Relaxed structures: CrPO5

One point defect at a time was put into CrPO5: O vacancy (site 1 of 5); O vacancy (site 2 of 5). The perfect cell has 28 atoms. Its lattice was held, and the atoms relaxed.

A neutral O vacancy (site 1 of 5) in CrPO5 (Cc), 28-atom cell, spin-polarized, relaxed in r2SCAN:
27
Lattice="0 6.8416 0 -7.1981 0 -0.1701 0.5852 -3.4208 6.5781" pbc="T T T"
O -3.65 0.738 0.001
O -5.456 5.137 0.203
Cr -0.058 1.331 0.286
O -6.501 2.945 0.406
O -1.689 1.976 0.938
O -3.037 4.673 1.027
P -6.338 4.311 1.114
O -6.742 0.483 1.277
P -2.943 1.222 1.439
O -0.545 4.969 1.377
O -3.955 2.154 2.065
O -2.62 -0.015 2.209
O -5.76 4.233 2.511
Cr -1.718 5.021 2.786
O -1.211 3.295 3.338
Cr -4.75 3.097 3.63
O -0.941 -1.011 3.832
O -6.343 2.101 4.007
O -3.288 4.592 3.973
P -0.516 2.642 4.581
O -3.705 2.126 4.731
O -1.318 1.5 5.19
O -5.193 -2.332 5.336
P -3.727 -1.841 5.404
O -3.412 -0.405 5.635
O -0.428 3.786 5.637
Cr -3.068 1.345 6.089

A neutral O vacancy (site 1 of 5) in CrPO5 (Cc), 28-atom cell, spin-polarized, relaxed in PBEsol:
27
Lattice="0 6.8653 0 -7.1977 0 -0.1864 0.5993 -3.4326 6.6099" pbc="T T T"
O -3.677 0.78 0.004
O -5.405 5.123 0.236
Cr -0.067 1.337 0.269
O -6.446 2.909 0.433
O -1.681 1.993 0.945
O -2.986 4.674 1.046
P -6.299 4.286 1.14
O -6.775 0.427 1.214
P -2.947 1.24 1.448
O -0.505 4.951 1.376
O -3.945 2.187 2.108
O -2.647 -0.024 2.19
O -5.72 4.209 2.552
Cr -1.743 5.002 2.734
O -1.199 3.301 3.321
Cr -4.72 3.097 3.688
O -0.995 -1.017 3.785
O -6.319 2.133 4.041
O -3.294 4.589 3.978
P -0.513 2.692 4.593
O -3.739 2.151 4.767
O -1.317 1.55 5.216
O -5.198 -2.335 5.335
P -3.723 -1.825 5.412
O -3.396 -0.376 5.604
O -0.441 3.866 5.624
Cr -3.037 1.356 6.136

A neutral O vacancy (site 2 of 5) in CrPO5 (Cc), 28-atom cell, spin-polarized, relaxed in r2SCAN:
27
Lattice="0 6.8416 0 -7.1981 0 -0.1701 0.5852 -3.4208 6.5781" pbc="T T T"
Cr -3.491 4.875 0.128
O -0.085 3.609 0.233
O -3.221 -0.173 0.582
O -5.24 5.073 0.607
P -6.459 4.271 1.148
O -1.43 1.494 1.184
O -2.718 4.27 1.339
P -2.733 0.853 1.589
O -3.832 1.86 1.874
O -0.092 5.324 2.05
O -5.934 3.236 2.169
O -2.431 0.126 3.037
Cr -5.194 1.939 3.201
Cr -1.496 5.046 3.272
O -4.906 0.075 3.447
O -1.307 3.239 3.551
O -6.825 1.52 3.925
O -3.327 -1.884 4.012
P -3.645 -0.422 4.124
O -4.465 2.583 4.387
P -0.664 2.483 4.705
O -0.633 -1.167 4.795
O -1.734 1.584 5.329
O -3.509 0.059 5.549
O -0.068 3.343 5.795
O -5.422 -1.875 5.947
Cr 0.234 -1.667 6.182

A neutral O vacancy (site 2 of 5) in CrPO5 (Cc), 28-atom cell, spin-polarized, relaxed in PBEsol:
27
Lattice="0 6.8653 0 -7.1977 0 -0.1864 0.5993 -3.4326 6.6099" pbc="T T T"
O -0.207 3.625 0.18
Cr -3.442 4.916 0.2
O -5.221 4.9 0.547
O -3.406 -0.112 0.685
O -1.439 1.466 1.12
P -6.474 4.149 1.092
O -2.512 4.572 1.494
P -2.734 0.868 1.642
O -6.017 2.965 1.983
O -3.733 1.944 2.062
O 0.022 5.236 2.11
O -2.333 0.102 3.064
Cr -1.545 4.989 3.111
Cr -5.211 1.948 3.258
O -1.219 3.25 3.458
O -4.786 0.174 3.695
O -3.289 -1.907 4.006
P -3.494 -0.426 4.249
O 0.328 1.474 4.152
O -4.673 2.811 4.405
O -0.709 -1.278 4.682
P -0.676 2.515 4.696
O -1.89 1.799 5.3
O -3.21 -0.089 5.7
O -5.485 -1.775 5.784
O -0.054 3.374 5.783
Cr 0.169 -1.641 6.106
